Relaxed structures: Pb4CdS3Se2

In Pb4CdS3Se2, every Pb atom was replaced by Mg, Zn or Hg. Each began in the structure of Pb4CdS3Se2, and the atoms and the lattice relaxed within its symmetry.

Pb4CdS3Se2 (R3m), relaxed in r2SCAN (VASP):
{"group": "R3m", "cell": {"a": 4.209, "c": 51.589}, "sites": [["Cd", "3a", 0, 0, 0.9981], ["Pb", "3a", 0, 0, 0.203], ["Pb", "3a", 0, 0, 0.3976], ["Pb", "3a", 0, 0, 0.6032], ["Pb", "3a", 0, 0, 0.7977], ["S", "3a", 0, 0, 0.0978], ["S", "3a", 0, 0, 0.304], ["S", "3a", 0, 0, 0.9033], ["Se", "3a", 0, 0, 0.5006], ["Se", "3a", 0, 0, 0.6947]]}

Mg4CdS3Se2 (R3m), relaxed in r2SCAN (VASP):
{"group": "R3m", "cell": {"a": 3.785, "c": 46.477}, "sites": [["Cd", "3a", 0, 0, 0.998], ["Mg", "3a", 0, 0, 0.2016], ["Mg", "3a", 0, 0, 0.4028], ["Mg", "3a", 0, 0, 0.5985], ["Mg", "3a", 0, 0, 0.7997], ["S", "3a", 0, 0, 0.1011], ["S", "3a", 0, 0, 0.2962], ["S", "3a", 0, 0, 0.8998], ["Se", "3a", 0, 0, 0.5005], ["Se", "3a", 0, 0, 0.7019]]}

Mg4CdS3Se2 (R3m), relaxed in PBEsol (VASP):
{"group": "R3m", "cell": {"a": 3.77, "c": 46.237}, "sites": [["Cd", "3a", 0, 0, 0.9979], ["Mg", "3a", 0, 0, 0.2018], ["Mg", "3a", 0, 0, 0.4027], ["Mg", "3a", 0, 0, 0.5987], ["Mg", "3a", 0, 0, 0.7996], ["S", "3a", 0, 0, 0.1009], ["S", "3a", 0, 0, 0.2965], ["S", "3a", 0, 0, 0.9], ["Se", "3a", 0, 0, 0.5005], ["Se", "3a", 0, 0, 0.7015]]}

Zn4CdS3Se2 (R3m), unstable to distortion according to a learned potential, relaxed in r2SCAN (VASP):
{"group": "R3m", "cell": {"a": 3.697, "c": 45.735}, "sites": [["Cd", "3a", 0, 0, 0.9977], ["S", "3a", 0, 0, 0.1017], ["S", "3a", 0, 0, 0.2945], ["S", "3a", 0, 0, 0.899], ["Se", "3a", 0, 0, 0.5004], ["Se", "3a", 0, 0, 0.7038], ["Zn", "3a", 0, 0, 0.2014], ["Zn", "3a", 0, 0, 0.404], ["Zn", "3a", 0, 0, 0.5974], ["Zn", "3a", 0, 0, 0.8]]}

Zn4CdS3Se2 (R3m), unstable to distortion according to a learned potential, relaxed in PBEsol (VASP):
{"group": "R3m", "cell": {"a": 3.658, "c": 45.474}, "sites": [["Cd", "3a", 0, 0, 0.0025], ["S", "3a", 0, 0, 0.101], ["S", "3a", 0, 0, 0.7057], ["S", "3a", 0, 0, 0.8984], ["Se", "3a", 0, 0, 0.2963], ["Se", "3a", 0, 0, 0.4996], ["Zn", "3a", 0, 0, 0.2001], ["Zn", "3a", 0, 0, 0.4025], ["Zn", "3a", 0, 0, 0.5958], ["Zn", "3a", 0, 0, 0.7981]]}

Hg4CdS3Se2 (R3m), unstable to distortion according to a learned potential, relaxed in PBEsol (VASP):
{"group": "R3m", "cell": {"a": 3.911, "c": 48.244}, "sites": [["Cd", "3a", 0, 0, 0.0026], ["Hg", "3a", 0, 0, 0.2012], ["Hg", "3a", 0, 0, 0.4], ["Hg", "3a", 0, 0, 0.5992], ["Hg", "3a", 0, 0, 0.7977], ["S", "3a", 0, 0, 0.0987], ["S", "3a", 0, 0, 0.6999], ["S", "3a", 0, 0, 0.9002], ["Se", "3a", 0, 0, 0.3011], ["Se", "3a", 0, 0, 0.4995]]}

Hg4CdS3Se2 (R3m), held on the lattice of Pb4CdS3Se2, relaxed in r2SCAN (VASP):
{"group": "R3m", "cell": {"a": 4.209, "c": 51.591}, "sites": [["Cd", "3a", 0, 0, 0.9864], ["Hg", "3a", 0, 0, 0.1923], ["Hg", "3a", 0, 0, 0.3907], ["Hg", "3a", 0, 0, 0.5892], ["Hg", "3a", 0, 0, 0.7877], ["S", "3a", 0, 0, 0.1113], ["S", "3a", 0, 0, 0.3105], ["S", "3a", 0, 0, 0.913], ["Se", "3a", 0, 0, 0.5102], ["Se", "3a", 0, 0, 0.7085]]}

Hg4CdS3Se2 (R3m), held on the lattice of Pb4CdS3Se2, relaxed in PBEsol (VASP):
{"group": "R3m", "cell": {"a": 4.164, "c": 50.866}, "sites": [["Cd", "3a", 0, 0, 0.0122], ["Hg", "3a", 0, 0, 0.2114], ["Hg", "3a", 0, 0, 0.4102], ["Hg", "3a", 0, 0, 0.6085], ["Hg", "3a", 0, 0, 0.8071], ["S", "3a", 0, 0, 0.088], ["S", "3a", 0, 0, 0.69], ["S", "3a", 0, 0, 0.8894], ["Se", "3a", 0, 0, 0.2922], ["Se", "3a", 0, 0, 0.4908]]}
